Relaxed structures: In3BiTe

Films of In3BiTe with (010) faces were cut to different thicknesses. Each has the bulk's composition, and bare surfaces. Indices refer to the conventional cell of the ordered crystal (P21/m). The in-plane lattice was held at the bulk's, and all atoms relaxed.

The (010) surface of In3BiTe (P21/m), 4.7 Å film, relaxed in PBEsol (GPAW):
10
Lattice="9.666 0.0479 0 -2.3931 6.7065 0 0 0 15.3583" pbc="T T F"
Bi 0.313 4.248 5.862
Te 5.643 5.831 6.321
In 3.571 0.284 6.949
In 8.978 1.8 7.392
In 4.979 3.019 7.398
In 2.294 3.735 7.96
In -1.705 4.954 7.967
In 3.702 6.47 8.409
Te 1.63 0.923 9.037
Bi 6.96 2.507 9.496

The (010) surface of In3BiTe (P21/m), 7.1 Å film, relaxed in PBEsol (GPAW):
15
Lattice="9.666 0.0479 0 -2.3931 6.7065 0 0 0 17.7166" pbc="T T F"
Bi 0.862 3.801 6.318
Te 5.342 6.088 6.369
In 4.152 0.18 6.627
In 4.142 3.339 6.955
In -1.764 4.973 7.095
Te 1.926 0.341 8.858
In -0.161 2.338 8.858
Bi 6.498 2.905 8.858
In 2.105 4.557 8.858
In 4.129 6.657 8.858
In -1.764 4.973 10.621
In 4.142 3.339 10.762
In 4.152 0.18 11.089
Te 5.342 6.088 11.347
Bi 0.862 3.801 11.399

The (010) surface of In3BiTe (P21/m), 9.4 Å film, relaxed in PBEsol (GPAW):
20
Lattice="9.666 0.0479 0 -2.3931 6.7065 0 0 0 20.0749" pbc="T T F"
In 4.073 4.328 6.117
In 1.477 6.312 6.474
Bi 0.271 3.441 6.628
Te 6.153 6.521 6.831
In -1.686 4.793 8.292
Bi 5.651 2.807 8.541
In 3.732 6.594 8.486
In 2.436 3.749 8.718
Te 2.439 0.671 8.974
In -0.404 1.724 8.957
In 7.677 5.03 11.118
Te 4.834 6.084 11.101
In 4.837 3.006 11.357
Bi 1.622 3.947 11.534
In 3.541 0.161 11.589
In 8.959 1.961 11.783
Te 1.12 0.234 13.244
Bi 7.002 3.313 13.447
In 5.796 0.443 13.601
In 3.2 2.426 13.958
